Relaxed structures: CdHg4Te5

The amount of Br in CdHg4Te5 was varied, by putting it in place of one Te atom (next to 4 Hg) in cells of 30 and 10 atoms. In each cell the atoms and the lattice relaxed.

CdHg4Te5 (I-4), relaxed in AM05 (Quantum ESPRESSO):
{"group": "I-4", "cell": {"a": 10.364, "c": 6.552}, "sites": [["Cd", "2b", 0, 0, 0.5], ["Hg", "8g", 0.1001, 0.2999, 0.0004], ["Te", "2c", 0, 0.5, 0.25], ["Te", "8g", 0.0996, 0.8002, 0.7494]]}

CdHg4Te5 (I-4), relaxed in MS-PBEl (VASP):
{"group": "I-4", "cell": {"a": 10.372, "c": 6.559}, "sites": [["Cd", "2b", 0, 0, 0.5], ["Hg", "8g", 0.1, 0.3002, 0.0006], ["Te", "2c", 0, 0.5, 0.25], ["Te", "8g", 0.1002, 0.7992, 0.7509]]}

CdHg4Te5 (I-4), relaxed in r2SCAN+SOC (our DFT code):
{"group": "I-4", "cell": {"a": 10.361, "c": 6.552}, "sites": [["Cd", "2b", 0, 0, 0.5], ["Hg", "8g", 0.1001, 0.3002, 0.0002], ["Te", "2c", 0, 0.5, 0.25], ["Te", "8g", 0.1, 0.7998, 0.7504]]}

CdHg4Te5 (I-4), relaxed in PBEsol+D3 (SIESTA):
{"group": "I-4", "cell": {"a": 10.224, "c": 6.457}, "sites": [["Cd", "2b", 0, 0, 0.5], ["Hg", "8g", 0.1005, 0.2988, 0.0025], ["Te", "2c", 0, 0.5, 0.25], ["Te", "8g", 0.0989, 0.7994, 0.7485]]}

Br substituting for Te (next to 4 Hg) in CdHg4Te5 (I-4), 6.67% Br, relaxed in r2SCAN (our DFT code):
{"group": "I-4", "cell": {"a": 10.411, "c": 19.821}, "sites": [["Br", "2a", 0, 0, 0], ["Cd", "2d", 0, 0.5, 0.75], ["Cd", "4f", 0, 0.5, 0.0819], ["Hg", "8g", 0.092, 0.7967, 0.5825], ["Hg", "8g", 0.1013, 0.7991, 0.2537], ["Hg", "8g", 0.1063, 0.7851, 0.9087], ["Te", "4e", 0, 0, 0.3344], ["Te", "8g", 0.0937, 0.3008, 0.1663], ["Te", "8g", 0.1036, 0.3005, 0.832], ["Te", "8g", 0.1048, 0.2998, 0.4975]]}

Br substituting for Te (next to 4 Hg) in CdHg4Te5 (I-4), 6.67% Br, relaxed in PBEsol (our DFT code):
{"group": "I-4", "cell": {"a": 10.302, "c": 19.617}, "sites": [["Br", "2a", 0, 0, 0], ["Cd", "2d", 0, 0.5, 0.75], ["Cd", "4f", 0, 0.5, 0.0821], ["Hg", "8g", 0.0931, 0.7968, 0.5827], ["Hg", "8g", 0.1015, 0.7992, 0.2534], ["Hg", "8g", 0.1054, 0.7878, 0.91], ["Te", "4e", 0, 0, 0.3345], ["Te", "8g", 0.0937, 0.3006, 0.1665], ["Te", "8g", 0.1031, 0.3003, 0.8321], ["Te", "8g", 0.1044, 0.2997, 0.4977]]}

Br substituting for Te (next to 4 Hg) in CdHg4Te5 (I-4), 6.67% Br, relaxed in AM05 (Quantum ESPRESSO):
{"group": "I-4", "cell": {"a": 10.385, "c": 19.765}, "sites": [["Br", "2a", 0, 0, 0], ["Cd", "2d", 0, 0.5, 0.75], ["Cd", "4f", 0, 0.5, 0.0822], ["Hg", "8g", 0.0943, 0.7976, 0.5828], ["Hg", "8g", 0.1009, 0.7996, 0.2528], ["Hg", "8g", 0.1066, 0.7857, 0.9094], ["Te", "4e", 0, 0, 0.3343], ["Te", "8g", 0.0946, 0.3013, 0.1666], ["Te", "8g", 0.103, 0.2997, 0.4978], ["Te", "8g", 0.103, 0.3006, 0.8321]]}

Br substituting for Te (next to 4 Hg) in CdHg4Te5 (I-4), 6.67% Br, relaxed in MS-PBEl (VASP):
{"group": "I-4", "cell": {"a": 10.414, "c": 19.8}, "sites": [["Br", "2a", 0, 0, 0], ["Cd", "2d", 0, 0.5, 0.75], ["Cd", "4f", 0, 0.5, 0.0824], ["Hg", "8g", 0.0947, 0.7985, 0.5828], ["Hg", "8g", 0.1, 0.8008, 0.2525], ["Hg", "8g", 0.1093, 0.78, 0.9071], ["Te", "4e", 0, 0, 0.3343], ["Te", "8g", 0.0959, 0.3011, 0.1675], ["Te", "8g", 0.1024, 0.2987, 0.4982], ["Te", "8g", 0.104, 0.2999, 0.8325]]}

Br substituting for Te (next to 4 Hg) in CdHg4Te5 (I-4), 6.67% Br, relaxed in r2SCAN+SOC (our DFT code):
{"group": "I-4", "cell": {"a": 10.384, "c": 19.757}, "sites": [["Br", "2a", 0, 0, 0], ["Cd", "2d", 0, 0.5, 0.75], ["Cd", "4f", 0, 0.5, 0.0819], ["Hg", "8g", 0.0923, 0.7968, 0.5825], ["Hg", "8g", 0.101, 0.7995, 0.2536], ["Hg", "8g", 0.1062, 0.7851, 0.9086], ["Te", "4e", 0, 0, 0.3346], ["Te", "8g", 0.0942, 0.3004, 0.1667], ["Te", "8g", 0.1039, 0.3, 0.8322], ["Te", "8g", 0.1051, 0.2994, 0.4978]]}

Br substituting for Te (next to 4 Hg) in CdHg4Te5 (I-4), 6.67% Br, relaxed in HSE06 (our DFT code):
{"group": "I-4", "cell": {"a": 10.433, "c": 19.793}, "sites": [["Br", "2a", 0, 0, 0], ["Cd", "2d", 0, 0.5, 0.75], ["Cd", "4f", 0, 0.5, 0.0821], ["Hg", "8g", 0.0941, 0.7977, 0.5828], ["Hg", "8g", 0.1, 0.8, 0.2527], ["Hg", "8g", 0.1071, 0.784, 0.9087], ["Te", "4e", 0, 0, 0.3344], ["Te", "8g", 0.0957, 0.3006, 0.1667], ["Te", "8g", 0.1031, 0.2997, 0.8325], ["Te", "8g", 0.1034, 0.2993, 0.4981]]}

Br substituting for Te (next to 4 Hg) in CdHg4Te5 (I-4), 6.67% Br, relaxed in PBEsol+D3 (SIESTA):
{"group": "I-4", "cell": {"a": 10.232, "c": 19.432}, "sites": [["Br", "2a", 0, 0, 0], ["Cd", "2d", 0, 0.5, 0.75], ["Cd", "4f", 0, 0.5, 0.0817], ["Hg", "8g", 0.0921, 0.7945, 0.583], ["Hg", "8g", 0.1015, 0.7928, 0.9123], ["Hg", "8g", 0.1027, 0.797, 0.2553], ["Te", "4e", 0, 0, 0.335], ["Te", "8g", 0.0913, 0.2983, 0.1658], ["Te", "8g", 0.1032, 0.2993, 0.8316], ["Te", "8g", 0.1064, 0.2992, 0.4974]]}

Br substituting for Te (next to 4 Hg) in CdHg4Te5 (I-4), 20% Br, relaxed in r2SCAN (our DFT code):
{"group": "I-4", "cell": {"a": 10.506, "c": 6.65}, "sites": [["Br", "2d", 0, 0.5, 0.75], ["Cd", "2b", 0, 0, 0.5], ["Hg", "8g", 0.1022, 0.718, 0.0045], ["Te", "8g", 0.0983, 0.2033, 0.2618]]}

Br substituting for Te (next to 4 Hg) in CdHg4Te5 (I-4), 20% Br, relaxed in PBEsol (our DFT code):
{"group": "I-4", "cell": {"a": 10.39, "c": 6.567}, "sites": [["Br", "2d", 0, 0.5, 0.75], ["Cd", "2b", 0, 0, 0.5], ["Hg", "8g", 0.1019, 0.7145, 0.0037], ["Te", "8g", 0.0986, 0.2027, 0.2601]]}

Br substituting for Te (next to 4 Hg) in CdHg4Te5 (I-4), 20% Br, relaxed in AM05 (Quantum ESPRESSO):
{"group": "I-4", "cell": {"a": 10.484, "c": 6.632}, "sites": [["Br", "2d", 0, 0.5, 0.75], ["Cd", "2b", 0, 0, 0.5], ["Hg", "8g", 0.1035, 0.7155, 0.0074], ["Te", "8g", 0.0984, 0.2017, 0.2592]]}

Br substituting for Te (next to 4 Hg) in CdHg4Te5 (I-4), 20% Br, relaxed in MS-PBEl (VASP):
{"group": "I-4", "cell": {"a": 10.545, "c": 6.68}, "sites": [["Br", "2d", 0, 0.5, 0.75], ["Cd", "2b", 0, 0, 0.5], ["Hg", "8g", 0.1066, 0.7206, 0.0152], ["Te", "8g", 0.0987, 0.2018, 0.2579]]}

Br substituting for Te (next to 4 Hg) in CdHg4Te5 (I-4), 20% Br, relaxed in r2SCAN+SOC (our DFT code):
{"group": "I-4", "cell": {"a": 10.481, "c": 6.627}, "sites": [["Br", "2d", 0, 0.5, 0.75], ["Cd", "2b", 0, 0, 0.5], ["Hg", "8g", 0.1021, 0.7173, 0.0061], ["Te", "8g", 0.0991, 0.2032, 0.2603]]}

Br substituting for Te (next to 4 Hg) in CdHg4Te5 (I-4), 20% Br, relaxed in PBEsol+D3 (SIESTA):
{"group": "I-4", "cell": {"a": 10.38, "c": 6.34}, "sites": [["Br", "2d", 0, 0.5, 0.75], ["Cd", "2b", 0, 0, 0.5], ["Hg", "8g", 0.0951, 0.7159, 0.9883], ["Te", "8g", 0.0981, 0.2082, 0.2686]]}
